Computed properties of Ca4SiGe (R-3m)

Ca4SiGe was built from Mg4SiGe (R-3m) by replacing Mg by Ca.

Method
r2SCAN: meta-GGA DFT (VASP), gave the structure
HSE06: hybrid DFT (VASP), at the r2SCAN geometry
PBEsol: plane-wave DFT (VASP), relaxed for itself

Computing times, on virtual CPUs of a shared Intel Xeon server
Method | k-points | One run
r2SCAN (VASP) | 6×6×6 | 4.1 min on 2 CPUs
PBEsol (VASP) | 6×6×6 | 2.6 min on 1 CPU
LAK (VASP) | 6×6×6 | 9.7 min on 1 CPU
HLE17 (VASP) | 6×6×6 | 57 min on 1 CPU
HSE06 (VASP) | 6×6×6 | 20 min on 16 CPUs
One run is the wall time to compute the 6-atom cell from scratch, at fixed geometry with those k-points, plus any analysis of its bands, orbitals and charges, which differs between methods. HSE06 (VASP) takes its exact exchange from every second k-point along each axis.

The thermal expansion is from quasi-harmonic theory to first order, for the perfect crystal. Against 74 measured crystals, r2SCAN's mean coefficient was typically 10% off, and one time in ten 30% or more. PBEsol's was no worse, at 9% and 21%. The phonons were computed in supercells, with k-meshes of their own. The learned potential's expansion is only a rough guide: typically 10% off PBEsol's, and at times a third or more.

Structure
Trigonal, R-3m (No. 166, hexagonal axes), with a = 5.074 Å, c = 24.851 Å
Ca 6c (0, 0, 0.1251), 6c (0, 0, 0.3751)
Si 3b (0, 0, 1/2)
Ge 3a (0, 0, 0)

Stability
At 0 K, r2SCAN finds no imaginary vibration at the zone centre.

Properties
Property | r2SCAN | HSE06 | PBEsol
Band gap (eV) | 0.79 | 1.01 | 0.48
Formation energy (eV/atom) | −0.629 | n/a | −0.532
Volume per atom (Å³) | 30.78 | n/a | 29.92
Mean linear thermal expansion coefficient at 300 K (10⁻⁶/K) | 13.5 | n/a | 14.2

In r2SCAN the gap is direct; the valence edge is mainly Ge p; the conduction edge is mainly Ca d. The machine-learned potential PET-OMAD-S disagrees on the mean linear thermal expansion coefficient at 300 K, giving 28.1 × 10⁻⁶/K.